Relaxed structures: TiMo2

Films of TiMo2 with (001) faces were cut to different thicknesses. Each has the bulk's composition, and bare surfaces. Indices refer to the conventional cell of the ordered crystal (Fmmm). On the cubic axes of the simpler crystal in which Ti and Mo aren't told apart, (001) is of the type {110}. The in-plane lattice was held at the bulk's, and all atoms relaxed.

TiMo2 (Fmmm), relaxed in PBEsol (VASP):
{"group": "Fmmm", "cell": {"a": 3.118, "b": 4.517, "c": 13.12}, "sites": [["Mo", "8i", 0, 0, 0.1681], ["Ti", "4b", 0, 0, 0.5]]}

The (001) surface of TiMo2 (Fmmm), 6.6 Å film, relaxed in PBEsol (VASP):
3
Lattice="2.7441 -0.0035 0 -0.9698 2.5671 0 0 0 17.4141" pbc="T T F"
Mo 0.887 1.282 6.565
Ti 0 0 8.707
Mo 0.887 1.282 10.849

The (001) surface of TiMo2 (Fmmm), 13.1 Å film, relaxed in PBEsol (VASP):
6
Lattice="2.7441 -0.0035 0 -0.9698 2.5671 0 0 0 23.9793" pbc="T T F"
Mo 0.887 1.282 6.587
Ti 0 0 8.688
Mo 0.887 1.282 10.917
Mo 0 0 13.062
Ti 0.887 1.282 15.291
Mo 0 0 17.393

The (001) surface of TiMo2 (Fmmm), 19.7 Å film, relaxed in PBEsol (VASP):
9
Lattice="2.7441 -0.0035 0 -0.9698 2.5671 0 0 0 30.5445" pbc="T T F"
Mo 0.887 1.282 6.589
Ti 0 0 8.687
Mo 0.887 1.282 10.913
Mo 0 0 13.061
Ti 0.887 1.282 15.272
Mo 0 0 17.484
Mo 0.887 1.282 19.632
Ti 0 0 21.857
Mo 0.887 1.282 23.956
